Relaxed structures: MgZnSSe

In MgZnSSe, one Zn atom in 9 (site 1 of 3) was replaced by Li, Al or Cu. All runs used one cell of 36 atoms, in which the atoms and the lattice relaxed.

MgZnSSe (Cm), relaxed in r2SCAN:
{"group": "Cm", "cell": {"a": 14.777, "b": 4.007, "c": 9.551, "beta": 105.07}, "sites": [["Mg", "2a", 0.1082, 0.5, 0.7274], ["Mg", "2a", 0.2273, 0, 0.4328], ["Mg", "2a", 0.3944, 0.5, 0.7775], ["S", "2a", 0.1475, 0, 0.172], ["S", "2a", 0.3233, 0.5, 0.512], ["S", "2a", 0.4877, 0, 0.858], ["Se", "2a", 0.095, 0, 0.5618], ["Se", "2a", 0.2657, 0.5, 0.9132], ["Se", "2a", 0.4293, 0, 0.2357], ["Zn", "2a", 0.0572, 0.5, 0.1089], ["Zn", "2a", 0.273, 0, 0.0623], ["Zn", "2a", 0.4413, 0.5, 0.3883]]}

MgZnSSe (Cm), relaxed in r2SCAN+rVV10:
{"group": "Cm", "cell": {"a": 14.725, "b": 3.992, "c": 9.52, "beta": 105.08}, "sites": [["Mg", "2a", 0.1083, 0.5, 0.7275], ["Mg", "2a", 0.2274, 0, 0.4326], ["Mg", "2a", 0.3944, 0.5, 0.7774], ["S", "2a", 0.1473, 0, 0.172], ["S", "2a", 0.3234, 0.5, 0.5119], ["S", "2a", 0.4878, 0, 0.8583], ["Se", "2a", 0.0951, 0, 0.5615], ["Se", "2a", 0.2658, 0.5, 0.9134], ["Se", "2a", 0.4292, 0, 0.2356], ["Zn", "2a", 0.0572, 0.5, 0.1092], ["Zn", "2a", 0.2729, 0, 0.0625], ["Zn", "2a", 0.4413, 0.5, 0.3881]]}

Li substituting for Zn (site 1 of 3) in MgZnSSe (Cm), 1 in 9, spin-polarized, relaxed in r2SCAN:
36
Lattice="-7.4524 5.9742 0.0043 7.4524 5.9742 -0.0043 2.5777 0 -9.2023" pbc="T T T"
Li 6.392 3.983 -8.584
Zn -0.985 6.006 -8.642
Zn 6.467 7.934 -8.646
Zn 3.14 2.022 -8.187
Zn 3.14 5.943 -8.187
Zn 3.171 9.957 -8.19
S 4.246 3.983 -7.582
S -3.107 5.988 -7.627
S 4.345 7.951 -7.631
Se 0.978 9.957 -7.058
Se 0.9 1.98 -7.039
Se 0.9 5.985 -7.039
Zn 0.693 3.983 -5.616
Zn 8.156 5.938 -5.634
Zn 0.704 8.002 -5.629
Mg 4.82 3.983 -5.229
Mg -2.587 5.988 -5.225
Mg 4.865 7.952 -5.23
S -1.367 3.983 -4.494
S 6.102 5.959 -4.506
S -1.35 7.981 -4.502
Se 2.537 3.983 -4.023
Se -4.884 5.983 -4.044
Se 2.568 7.957 -4.048
Mg 2.309 1.988 -2.472
Mg 2.309 5.977 -2.472
Mg 2.309 9.957 -2.51
Mg -0.996 3.983 -2.042
Mg 6.443 5.974 -2.049
Mg -1.009 7.966 -2.044
S 0.187 1.988 -1.306
S 0.187 5.977 -1.306
S 0.208 9.957 -1.314
Se -3.258 3.983 -0.794
Se 4.214 5.985 -0.827
Se -3.238 7.955 -0.822

Li substituting for Zn (site 1 of 3) in MgZnSSe (Cm), 1 in 9, spin-polarized, relaxed in PBEsol:
36
Lattice="-7.4229 5.9418 0.0047 7.4229 5.9418 -0.0047 2.5681 0 -9.1707" pbc="T T T"
Zn -0.989 5.976 -8.614
Zn 6.434 7.889 -8.618
Li 6.35 3.961 -8.536
Zn 3.116 2.007 -8.152
Zn 3.116 5.915 -8.152
Zn 3.16 9.903 -8.159
S 4.213 3.961 -7.563
S -3.102 5.957 -7.614
S 4.32 7.907 -7.619
Se 0.889 1.968 -7.016
Se 0.889 5.955 -7.016
Se 0.972 9.903 -7.044
Zn 0.69 3.961 -5.602
Zn 8.128 5.903 -5.62
Zn 0.705 7.961 -5.615
Mg 4.8 3.961 -5.218
Mg -2.566 5.957 -5.221
Mg 4.857 7.907 -5.226
S -1.352 3.961 -4.482
S 6.091 5.923 -4.495
S -1.332 7.942 -4.491
Se 2.521 3.961 -4.015
Se -4.861 5.954 -4.044
Se 2.562 7.91 -4.049
Mg 2.304 1.975 -2.451
Mg 2.304 5.947 -2.451
Mg 2.304 9.903 -2.5
Mg -0.987 3.961 -2.037
Mg 6.42 5.94 -2.045
Mg -1.003 7.924 -2.04
S 0.187 1.975 -1.286
S 0.187 5.947 -1.286
S 0.212 9.903 -1.297
Se -3.24 3.961 -0.781
Se 4.205 5.937 -0.804
Se -3.218 7.927 -0.799

Li substituting for Zn (site 1 of 3) in MgZnSSe (Cm), 1 in 9, spin-polarized, relaxed in r2SCAN+rVV10:
36
Lattice="-7.4268 5.9555 0.0098 7.4268 5.9555 -0.0098 2.5757 0 -9.1627" pbc="T T T"
Zn -0.979 5.987 -8.603
Zn 6.448 7.909 -8.612
Li 6.371 3.97 -8.547
Zn 3.165 9.926 -8.154
Zn 3.132 2.014 -8.149
Zn 3.132 5.926 -8.149
S 4.236 3.97 -7.554
S -3.094 5.969 -7.593
S 4.333 7.927 -7.603
Se 0.903 1.975 -7.007
Se 0.903 5.966 -7.007
Se 0.978 9.926 -7.031
Zn 0.697 3.97 -5.593
Zn 8.133 5.92 -5.619
Zn 0.706 7.976 -5.609
Mg 4.808 3.97 -5.209
Mg -2.572 5.969 -5.201
Mg 4.855 7.927 -5.211
S -1.357 3.97 -4.476
S 6.088 5.939 -4.493
S -1.339 7.957 -4.483
Se 2.535 3.97 -4.005
Se -4.86 5.966 -4.024
Se 2.567 7.93 -4.034
Mg 2.303 1.982 -2.459
Mg 2.303 5.959 -2.459
Mg 2.303 9.926 -2.503
Mg -0.992 3.97 -2.033
Mg 6.42 5.954 -2.044
Mg -1.007 7.942 -2.034
S 0.186 1.981 -1.3
S 0.186 5.959 -1.3
S 0.21 9.926 -1.309
Se -3.244 3.97 -0.786
Se 4.203 5.959 -0.816
Se -3.224 7.937 -0.806

Al substituting for Zn (site 1 of 3) in MgZnSSe (Cm), 1 in 9, relaxed in r2SCAN:
36
Lattice="-7.3706 6.0939 -0.0338 7.3706 6.0939 0.0338 2.503 0 -9.1922" pbc="T T T"
Al 6.39 4.063 -8.616
Zn -1.001 6.054 -8.619
Zn 6.37 8.166 -8.585
Zn 3.115 1.989 -8.189
Zn 3.115 6.136 -8.189
Zn 3.13 10.156 -8.19
S 4.313 4.063 -7.632
S -3.133 6.081 -7.627
S 4.238 8.138 -7.593
Se 0.884 2.04 -7.034
Se 0.884 6.085 -7.034
Se 0.826 10.156 -7.033
Zn 0.665 4.063 -5.64
Zn 8.013 6.138 -5.595
Zn 0.642 8.081 -5.628
Mg 4.804 4.063 -5.191
Mg -2.599 6.08 -5.228
Mg 4.772 8.139 -5.194
S -1.386 4.063 -4.5
S 5.962 6.105 -4.456
S -1.409 8.114 -4.49
Se 2.51 4.063 -4.025
Se -4.891 6.085 -4.048
Se 2.48 8.134 -4.014
Mg 2.264 2.033 -2.525
Mg 2.264 6.092 -2.525
Mg 2.264 10.156 -2.499
Mg -1 4.063 -2.052
Mg -0.981 8.124 -2.053
Mg 6.39 6.095 -2.02
S 0.161 2.032 -1.317
S 0.161 6.093 -1.317
S 0.146 10.156 -1.309
Se -3.245 4.063 -0.819
Se -3.252 8.144 -0.775
Se 4.119 6.075 -0.741

Al substituting for Zn (site 1 of 3) in MgZnSSe (Cm), 1 in 9, relaxed in PBEsol:
36
Lattice="-7.3304 6.0657 -0.0467 7.3304 6.0657 0.0467 2.4731 0 -9.172" pbc="T T T"
Al 6.342 4.044 -8.594
Zn -1.017 6.023 -8.596
Zn 6.314 8.13 -8.549
Zn 3.077 1.984 -8.168
Zn 3.077 6.104 -8.168
Zn 3.088 10.109 -8.164
S 4.251 4.044 -7.62
S -3.142 6.054 -7.626
S 4.189 8.099 -7.58
Se 0.861 2.032 -7.02
Se 0.861 6.055 -7.02
Se 0.813 10.109 -7.01
Zn 0.652 4.044 -5.63
Zn 7.957 6.11 -5.575
Zn 0.627 8.043 -5.622
Mg 4.778 4.044 -5.191
Mg -2.589 6.051 -5.235
Mg 4.742 8.102 -5.188
S -1.382 4.044 -4.493
S -1.406 8.075 -4.487
S 5.924 6.078 -4.44
Se -4.88 6.054 -4.061
Se 2.486 4.044 -4.026
Se 2.451 8.099 -4.014
Mg 2.257 2.023 -2.516
Mg 2.257 6.065 -2.516
Mg 2.251 10.109 -2.482
Mg -0.988 4.044 -2.054
Mg -0.966 8.084 -2.059
Mg 6.364 6.069 -2.012
S 0.163 2.025 -1.296
S 0.163 6.063 -1.296
S 0.14 10.109 -1.285
Se -3.225 4.044 -0.809
Se -3.228 8.088 -0.774
Se 4.102 6.066 -0.728

Al substituting for Zn (site 1 of 3) in MgZnSSe (Cm), 1 in 9, relaxed in r2SCAN+rVV10:
36
Lattice="-7.3409 6.0743 -0.033 7.3409 6.0743 0.033 2.4937 0 -9.1581" pbc="T T T"
Al 6.363 4.05 -8.586
Zn -0.999 6.033 -8.585
Zn 6.342 8.14 -8.552
Zn 3.103 1.984 -8.156
Zn 3.103 6.115 -8.156
Zn 3.115 10.124 -8.155
S 4.288 4.05 -7.605
S -3.124 6.062 -7.599
S 4.217 8.112 -7.566
Se 0.882 2.034 -7.01
Se 0.882 6.065 -7.01
Se 0.827 10.124 -7.006
Zn 0.664 4.05 -5.622
Zn 7.981 6.118 -5.579
Zn 0.64 8.055 -5.612
Mg 4.786 4.05 -5.175
Mg -2.587 6.061 -5.209
Mg 4.754 8.113 -5.176
S -1.379 4.05 -4.483
S -1.402 8.088 -4.474
S 5.939 6.086 -4.441
Se 2.502 4.05 -4.012
Se -4.87 6.064 -4.035
Se 2.47 8.109 -4.002
Mg 2.258 2.025 -2.517
Mg 2.258 6.074 -2.517
Mg 2.255 10.124 -2.488
Mg -0.994 4.05 -2.045
Mg 6.365 6.077 -2.013
Mg -0.976 8.097 -2.046
S 0.162 2.026 -1.308
S 0.162 6.073 -1.308
S 0.143 10.124 -1.3
Se -3.23 4.05 -0.813
Se -3.237 8.113 -0.77
Se 4.104 6.06 -0.737

Cu substituting for Zn (site 1 of 3) in MgZnSSe (Cm), 1 in 9, spin-polarized, relaxed in r2SCAN:
36
Lattice="-7.4151 6.0056 -0.0066 7.4151 6.0056 0.0066 2.5516 0 -9.1519" pbc="T T T"
Zn -0.98 6.011 -8.586
Zn 6.435 8.002 -8.579
Cu 6.406 4.004 -8.496
Zn 3.114 2.013 -8.154
Zn 3.114 5.995 -8.154
Zn 3.141 10.009 -8.166
S 4.28 4.004 -7.616
S -3.116 6.009 -7.594
S 4.299 8.004 -7.588
Se 0.901 2.006 -6.995
Se 0.901 6.001 -6.995
Se 0.91 10.009 -7.05
Zn 0.698 4.004 -5.58
Zn 8.1 6.003 -5.608
Zn 0.685 8.01 -5.614
Mg 4.812 4.004 -5.221
Mg -2.59 6.01 -5.197
Mg 4.825 8.003 -5.191
S -1.372 4.004 -4.478
S 6.045 5.996 -4.476
S -1.37 8.017 -4.483
Se 2.548 4.004 -3.996
Se -4.879 6.015 -4.023
Se 2.536 7.998 -4.017
Mg 2.31 2.009 -2.459
Mg 2.31 5.999 -2.459
Mg 2.296 10.009 -2.506
Mg -0.999 4.004 -2.035
Mg 6.397 5.999 -2.021
Mg -1.018 8.014 -2.027
S 0.175 1.995 -1.315
S 0.175 6.012 -1.315
S 0.188 10.009 -1.321
Se -3.252 4.004 -0.804
Se 4.176 5.972 -0.732
Se -3.239 8.041 -0.739

Cu substituting for Zn (site 1 of 3) in MgZnSSe (Cm), 1 in 9, spin-polarized, relaxed in PBEsol:
36
Lattice="-7.3805 5.9621 -0.0101 7.3805 5.9621 0.0101 2.5354 0 -9.1364" pbc="T T T"
Zn -0.99 5.976 -8.571
Zn 6.39 7.935 -8.561
Cu 6.353 3.975 -8.476
Zn 3.092 2.002 -8.133
Zn 3.092 5.948 -8.133
Zn 3.107 9.937 -8.14
S 4.256 3.975 -7.607
S -3.114 5.968 -7.593
S 4.267 7.944 -7.583
Se 0.887 1.988 -6.99
Se 0.887 5.961 -6.99
Se 0.884 9.937 -7.044
Zn 0.691 3.975 -5.577
Zn 8.061 5.953 -5.596
Zn 0.681 7.958 -5.606
Mg 4.798 3.975 -5.225
Mg -2.571 5.969 -5.204
Mg 4.81 7.943 -5.194
S -1.356 3.975 -4.472
S 6.029 5.952 -4.464
S -1.352 7.96 -4.474
Se 2.534 3.975 -4.007
Se -4.856 5.973 -4.033
Se 2.525 7.939 -4.023
Mg 2.287 9.937 -2.498
Mg 2.301 1.996 -2.45
Mg 2.301 5.953 -2.45
Mg -0.99 3.975 -2.035
Mg 6.369 5.955 -2.015
Mg -1.011 7.957 -2.026
S 0.177 1.981 -1.294
S 0.177 5.969 -1.294
S 0.192 9.937 -1.299
Se -3.234 3.975 -0.792
Se 4.159 5.91 -0.719
Se -3.222 8.001 -0.729

Cu substituting for Zn (site 1 of 3) in MgZnSSe (Cm), 1 in 9, spin-polarized, relaxed in r2SCAN+rVV10:
36
Lattice="-7.3898 5.9821 -0.0045 7.3898 5.9821 0.0045 2.5454 0 -9.1198" pbc="T T T"
Zn -0.978 5.987 -8.553
Cu 6.382 3.988 -8.462
Zn 6.412 7.971 -8.548
Zn 3.102 2.003 -8.123
Zn 3.102 5.973 -8.123
Zn 3.131 9.97 -8.136
S 4.264 3.988 -7.593
S -3.106 5.986 -7.568
S 4.284 7.972 -7.563
Se 0.9 1.999 -6.971
Se 0.9 5.977 -6.971
Se 0.909 9.97 -7.028
Zn 0.699 3.988 -5.56
Zn 8.075 5.978 -5.592
Zn 0.685 7.98 -5.597
Mg 4.798 3.988 -5.207
Mg -2.578 5.987 -5.179
Mg 4.812 7.971 -5.175
S -1.363 3.988 -4.462
S 6.028 5.971 -4.464
S -1.361 7.987 -4.468
Se 2.544 3.988 -3.983
Se -4.858 5.992 -4.01
Se 2.532 7.966 -4.006
Mg 2.289 9.97 -2.499
Mg 2.305 2.001 -2.448
Mg 2.305 5.976 -2.448
Mg -0.995 3.988 -2.028
Mg 6.373 5.975 -2.017
Mg -1.016 7.983 -2.021
S 0.174 1.987 -1.309
S 0.174 5.989 -1.309
S 0.188 9.97 -1.316
Se -3.24 3.988 -0.799
Se 4.165 5.946 -0.725
Se -3.225 8.012 -0.73
